Computed properties of LiCuGa2Te4 (I-4)

LiCuGa2Te4 was derived from LiGaTe2 (I-42d) by replacing 50% of the Li by Cu in an ordered pattern.

We optimised the atoms and lattice with plane-wave PBEsol in VASP, keeping the symmetry. We then ran the hybrid HSE06 (VASP) on the result. For comparison we relaxed it with the machine-learned potential PET-OMAD-S.

Computing times, on virtual CPUs of a shared Intel Xeon server
Method | k-points | One run
PBEsol (VASP) | 5×5×5 | not given
r2SCAN (GPAW) | 5×5×5 | 4 min on 2 CPUs
HSE06 (VASP) | 3×3×3 | not given
PET-OMAD-S | n/a | under 1 s on 1 CPU
One run is the wall time to compute the 8-atom cell from scratch, at fixed geometry with those k-points, plus any analysis of its bands, orbitals and charges, which differs between methods.

Spin-orbit coupling is left out of the properties listed below, though the crystal holds Te. The thermal expansion is from quasi-harmonic theory to first order, for the perfect crystal. Against 85 measured crystals, PBEsol's mean coefficient was typically 8% off in insulators and 12% in metals, mostly too low, and one time in ten a quarter off or more. The phonons were computed in supercells, with k-meshes of their own. The learned potential's expansion is only a rough guide: typically 10% off PBEsol's, and at times a third or more.

Method | Band gap (eV) | Formation energy (eV/atom) | Volume per atom (Å³) | Mean linear thermal expansion coefficient at 300 K (10⁻⁶/K)
PBEsol | 0.86 | −0.401 | 27.86 | 8.24
HSE06 | 1.76 | n/a | n/a | n/a
PET-OMAD-S | n/a | −0.395 | 27.88 | 9.69

In PBEsol the gap is direct; the valence edge is mainly Te p and Cu d; the conduction edge is mainly Ga s, Te s and Te p.

At 0 K, PBEsol finds no imaginary vibration at the zone centre. Its PBEsol energy of mixing from LiGaTe2 and CuGaTe2 in the I-42d structure is +8 meV/atom.

data_LiCuGa2Te4
_symmetry_space_group_name_H-M 'I-4'
_symmetry_Int_Tables_number 82
_cell_length_a 6.092
_cell_length_b 6.092
_cell_length_c 12.011
_cell_angle_alpha 90
_cell_angle_beta 90
_cell_angle_gamma 90
loop_
_atom_site_label
_atom_site_fract_x
_atom_site_fract_y
_atom_site_fract_z
Cu1 0 0 0.5
Li1 0.5 0 0.25
Ga1 0 0 0
Ga2 0 0.5 0.25
Te1 0.2413 0.247 0.3786